Relaxed structures: Ge3Si

Biaxial strain was applied to Ge3Si in the (11-20) plane. Positive strain is tensile. Indices refer to the conventional cell of the ordered crystal (R3m). On the cubic axes of the simpler crystal in which Si and Ge aren't told apart, (11-20) is of the type {110}. The atoms and the rest of the lattice relaxed, so that the only stress is the imposed one.

Ge3Si (R3m), relaxed in PBEsol (GPAW):
{"group": "R3m", "cell": {"a": 3.974, "c": 19.464}, "sites": [["Ge", "3a", 0, 0, 0.125], ["Ge", "3a", 0, 0, 0.5015], ["Ge", "3a", 0, 0, 0.9985], ["Si", "3a", 0, 0, 0.6251]]}

Ge3Si (R3m), -2.4% biaxial strain in the (11-20) plane, relaxed in PBEsol (GPAW):
{"group": "Cm", "cell": {"a": 6.722, "b": 4.027, "c": 6.713, "beta": 109.5}, "sites": [["Ge", "2a", 0.0003, 0, 0.9938], ["Ge", "2a", 0.0024, 0.5, 0.5031], ["Ge", "2a", 0.1229, 0, 0.3763], ["Si", "2a", 0.1244, 0.5, 0.8768]]}

Ge3Si (R3m), -2.4% biaxial strain in the (11-20) plane, relaxed in PBE (CP2K):
{"group": "Cm", "cell": {"a": 6.798, "b": 4.068, "c": 6.799, "beta": 109.47}, "sites": [["Ge", "2a", 0.0025, 0.5, 0.5039], ["Ge", "2a", 0.1233, 0, 0.3762], ["Ge", "2a", 0.4998, 0.5, 0.9936], ["Si", "2a", 0.1244, 0.5, 0.8763]]}

Ge3Si (R3m), -1.2% biaxial strain in the (11-20) plane, relaxed in PBEsol (GPAW):
{"group": "Cm", "cell": {"a": 6.805, "b": 3.999, "c": 6.796, "beta": 109.5}, "sites": [["Ge", "2a", 0.0019, 0.5, 0.5038], ["Ge", "2a", 0.1241, 0, 0.3756], ["Ge", "2a", 0.4992, 0.5, 0.9946], ["Si", "2a", 0.1247, 0.5, 0.876]]}

Ge3Si (R3m), -1.2% biaxial strain in the (11-20) plane, relaxed in PBE (CP2K):
{"group": "Cm", "cell": {"a": 6.882, "b": 4.043, "c": 6.882, "beta": 109.47}, "sites": [["Ge", "2a", 0.0021, 0.5, 0.5046], ["Ge", "2a", 0.1243, 0, 0.3756], ["Ge", "2a", 0.4989, 0.5, 0.9943], ["Si", "2a", 0.1247, 0.5, 0.8756]]}

Ge3Si (R3m), +1.2% biaxial strain in the (11-20) plane, relaxed in PBEsol (GPAW):
{"group": "Cm", "cell": {"a": 6.97, "b": 3.953, "c": 6.961, "beta": 109.5}, "sites": [["Ge", "2a", 0.0022, 0, 0.0041], ["Ge", "2a", 0.3743, 0.5, 0.6254], ["Ge", "2a", 0.499, 0, 0.495], ["Si", "2a", 0.3746, 0, 0.1254]]}

Ge3Si (R3m), +1.2% biaxial strain in the (11-20) plane, relaxed in PBE (CP2K):
{"group": "Cm", "cell": {"a": 7.049, "b": 4.004, "c": 7.05, "beta": 109.47}, "sites": [["Ge", "2a", 0.0022, 0, 0.0048], ["Ge", "2a", 0.3743, 0.5, 0.6252], ["Ge", "2a", 0.4987, 0, 0.4944], ["Si", "2a", 0.3748, 0, 0.1256]]}

Ge3Si (R3m), +2.4% biaxial strain in the (11-20) plane, relaxed in PBEsol (GPAW):
{"group": "Cm", "cell": {"a": 7.053, "b": 3.932, "c": 7.043, "beta": 109.5}, "sites": [["Ge", "2a", 0.0005, 0.5, 0.5056], ["Ge", "2a", 0.1264, 0, 0.3741], ["Ge", "2a", 0.4973, 0.5, 0.9963], ["Si", "2a", 0.1259, 0.5, 0.874]]}

Ge3Si (R3m), +2.4% biaxial strain in the (11-20) plane, relaxed in r2SCAN (GPAW):
{"group": "Cm", "cell": {"a": 7.046, "b": 3.937, "c": 7.045, "beta": 109.47}, "sites": [["Ge", "2a", 0.0006, 0.5, 0.5051], ["Ge", "2a", 0.1261, 0, 0.3743], ["Ge", "2a", 0.4976, 0.5, 0.9965], ["Si", "2a", 0.1256, 0.5, 0.874]]}

Ge3Si (R3m), +2.4% biaxial strain in the (11-20) plane, relaxed in PBE (CP2K):
{"group": "Cm", "cell": {"a": 7.133, "b": 3.986, "c": 7.133, "beta": 109.47}, "sites": [["Ge", "2a", 0.0027, 0, 0.0045], ["Ge", "2a", 0.3737, 0.5, 0.6256], ["Ge", "2a", 0.4991, 0, 0.4938], ["Si", "2a", 0.3744, 0, 0.1261]]}

Ge3Si (R3m), +2.4% biaxial strain in the (11-20) plane, other dimensions held, relaxed in PBEsol (GPAW):
{"group": "Cm", "cell": {"a": 7.053, "b": 3.977, "c": 7.043, "beta": 109.5}, "sites": [["Ge", "2a", 0.0023, 0, 0.004], ["Ge", "2a", 0.3741, 0.5, 0.6254], ["Ge", "2a", 0.4992, 0, 0.4949], ["Si", "2a", 0.3745, 0, 0.1257]]}

Ge3Si (R3m), +2.4% biaxial strain in the (11-20) plane, other dimensions held, relaxed in PBE (CP2K):
{"group": "Cm", "cell": {"a": 7.133, "b": 4.021, "c": 7.133, "beta": 109.47}, "sites": [["Ge", "2a", 0.0012, 0.5, 0.5059], ["Ge", "2a", 0.1259, 0, 0.3747], ["Ge", "2a", 0.4976, 0.5, 0.9953], ["Si", "2a", 0.1253, 0.5, 0.8741]]}
